Relaxed structures: TiS

In TiS, one S atom in 18 was replaced by B or F. All runs used one cell of 36 atoms, in which the atoms and the lattice relaxed.

B substituting for S in TiS (P63/mmc), 1 in 18, relaxed in r2SCAN:
{"group": "R3m", "cell": {"a": 9.825, "c": 19.042}, "sites": [["B", "3a", 0, 0, 0.9725], ["S", "3a", 0, 0, 0.3053], ["S", "3a", 0, 0, 0.6389], ["S", "9b", 0.2211, 0.4423, 0.1374], ["S", "9b", 0.2215, 0.443, 0.8067], ["S", "9b", 0.2216, 0.1108, 0.8059], ["S", "18c", 0.0022, 0.334, 0.6389], ["Ti", "9b", 0.1039, 0.2078, 0.0521], ["Ti", "9b", 0.1042, 0.2083, 0.8929], ["Ti", "9b", 0.109, 0.5545, 0.8891], ["Ti", "9b", 0.1103, 0.2206, 0.5549], ["Ti", "9b", 0.1109, 0.5554, 0.055], ["Ti", "9b", 0.1109, 0.5554, 0.3893]]}

B substituting for S in TiS (P63/mmc), 1 in 18, relaxed in PBEsol:
{"group": "R3m", "cell": {"a": 9.631, "c": 19.052}, "sites": [["B", "3a", 0, 0, 0.9725], ["S", "3a", 0, 0, 0.3057], ["S", "3a", 0, 0, 0.6386], ["S", "9b", 0.221, 0.442, 0.1376], ["S", "9b", 0.2214, 0.1107, 0.8059], ["S", "9b", 0.2215, 0.443, 0.8064], ["S", "18c", 0.0027, 0.3345, 0.6389], ["Ti", "9b", 0.1055, 0.2111, 0.0529], ["Ti", "9b", 0.1059, 0.2117, 0.8921], ["Ti", "9b", 0.1098, 0.5549, 0.8894], ["Ti", "9b", 0.11, 0.555, 0.0551], ["Ti", "9b", 0.1104, 0.2209, 0.5549], ["Ti", "9b", 0.1109, 0.2218, 0.7225]]}

B substituting for S in TiS (P63/mmc), 1 in 18, relaxed in HSE06:
{"group": "R3m", "cell": {"a": 9.655, "c": 19.173}, "sites": [["B", "3a", 0, 0, 0.9727], ["S", "3a", 0, 0, 0.3053], ["S", "3a", 0, 0, 0.6387], ["S", "9b", 0.221, 0.4419, 0.1376], ["S", "9b", 0.2213, 0.1106, 0.8055], ["S", "9b", 0.2215, 0.4431, 0.8068], ["S", "18c", 0.0029, 0.3348, 0.6389], ["Ti", "9b", 0.1041, 0.2082, 0.8926], ["Ti", "9b", 0.1042, 0.2084, 0.0524], ["Ti", "9b", 0.1088, 0.5544, 0.8896], ["Ti", "9b", 0.1091, 0.5545, 0.389], ["Ti", "9b", 0.11, 0.555, 0.2215], ["Ti", "9b", 0.1108, 0.2217, 0.3884]]}

B substituting for S in TiS (P63/mmc), 1 in 18, relaxed in HISS:
{"group": "R3m", "cell": {"a": 9.642, "c": 19.091}, "sites": [["B", "3a", 0, 0, 0.9727], ["S", "3a", 0, 0, 0.3049], ["S", "3a", 0, 0, 0.6388], ["S", "9b", 0.221, 0.442, 0.1376], ["S", "9b", 0.2213, 0.1107, 0.8052], ["S", "9b", 0.2215, 0.4431, 0.8071], ["S", "18c", 0.0026, 0.3348, 0.6389], ["Ti", "9b", 0.1032, 0.2063, 0.8929], ["Ti", "9b", 0.1035, 0.207, 0.0521], ["Ti", "9b", 0.1074, 0.5537, 0.3891], ["Ti", "9b", 0.1076, 0.5538, 0.8896], ["Ti", "9b", 0.1083, 0.5542, 0.2214], ["Ti", "9b", 0.1098, 0.2196, 0.3884]]}

F substituting for S in TiS (P63/mmc), 1 in 18, relaxed in r2SCAN (doubtful: the result may have an error that comes from the set-up or the analysis):
{"group": "R3m", "cell": {"a": 9.756, "c": 19.406}, "sites": [["F", "3a", 0, 0, 0.931], ["S", "3a", 0, 0, 0.3065], ["S", "3a", 0, 0, 0.6385], ["S", "9b", 0.22, 0.11, 0.1378], ["S", "9b", 0.2209, 0.1105, 0.4727], ["S", "9b", 0.2216, 0.4431, 0.4725], ["S", "18c", 0.0011, 0.3298, 0.9727], ["Ti", "9b", 0.0986, 0.5493, 0.5533], ["Ti", "9b", 0.0997, 0.5499, 0.7259], ["Ti", "9b", 0.1088, 0.5544, 0.2228], ["Ti", "9b", 0.1095, 0.2191, 0.223], ["Ti", "9b", 0.1096, 0.5548, 0.0561], ["Ti", "9b", 0.1101, 0.2201, 0.7223]]}

F substituting for S in TiS (P63/mmc), 1 in 18, relaxed in PBEsol:
{"group": "R3m", "cell": {"a": 9.577, "c": 19.347}, "sites": [["F", "3a", 0, 0, 0.943], ["S", "3a", 0, 0, 0.3077], ["S", "3a", 0, 0, 0.6408], ["S", "9b", 0.2203, 0.1101, 0.1404], ["S", "9b", 0.2211, 0.1106, 0.4744], ["S", "9b", 0.2221, 0.4442, 0.4742], ["S", "18c", 0.0013, 0.3301, 0.9744], ["Ti", "9b", 0.1015, 0.5507, 0.7274], ["Ti", "9b", 0.1048, 0.5524, 0.5556], ["Ti", "9b", 0.1096, 0.5548, 0.2245], ["Ti", "9b", 0.1104, 0.2208, 0.2248], ["Ti", "9b", 0.1105, 0.5553, 0.3909], ["Ti", "9b", 0.1106, 0.5553, 0.0578]]}

F substituting for S in TiS (P63/mmc), 1 in 18, relaxed in HSE06 (doubtful: the result may have an error that comes from the set-up or the analysis):
{"group": "R3m", "cell": {"a": 9.599, "c": 19.517}, "sites": [["F", "3a", 0, 0, 0.932], ["S", "3a", 0, 0, 0.3087], ["S", "3a", 0, 0, 0.6405], ["S", "9b", 0.22, 0.11, 0.1405], ["S", "9b", 0.2212, 0.1106, 0.4743], ["S", "9b", 0.2218, 0.4436, 0.4748], ["S", "18c", 0.0006, 0.3288, 0.9749], ["Ti", "9b", 0.098, 0.549, 0.5557], ["Ti", "9b", 0.1022, 0.5511, 0.728], ["Ti", "9b", 0.1081, 0.554, 0.058], ["Ti", "9b", 0.1085, 0.5543, 0.2245], ["Ti", "9b", 0.11, 0.2201, 0.2255], ["Ti", "9b", 0.1102, 0.2204, 0.7244]]}

F substituting for S in TiS (P63/mmc), 1 in 18, relaxed in HISS (doubtful: the result may have an error that comes from the set-up or the analysis):
{"group": "R3m", "cell": {"a": 9.579, "c": 19.475}, "sites": [["F", "3a", 0, 0, 0.927], ["S", "3a", 0, 0, 0.3068], ["S", "3a", 0, 0, 0.638], ["S", "9b", 0.2198, 0.1099, 0.1388], ["S", "9b", 0.2208, 0.1104, 0.4719], ["S", "9b", 0.2221, 0.4442, 0.4726], ["S", "18c", 0.0055, 0.3389, 0.6397], ["Ti", "9b", 0.0967, 0.5483, 0.5536], ["Ti", "9b", 0.1028, 0.5514, 0.7262], ["Ti", "9b", 0.1049, 0.5524, 0.0557], ["Ti", "9b", 0.106, 0.553, 0.2222], ["Ti", "9b", 0.1104, 0.2208, 0.7223], ["Ti", "9b", 0.1104, 0.5552, 0.8903]]}
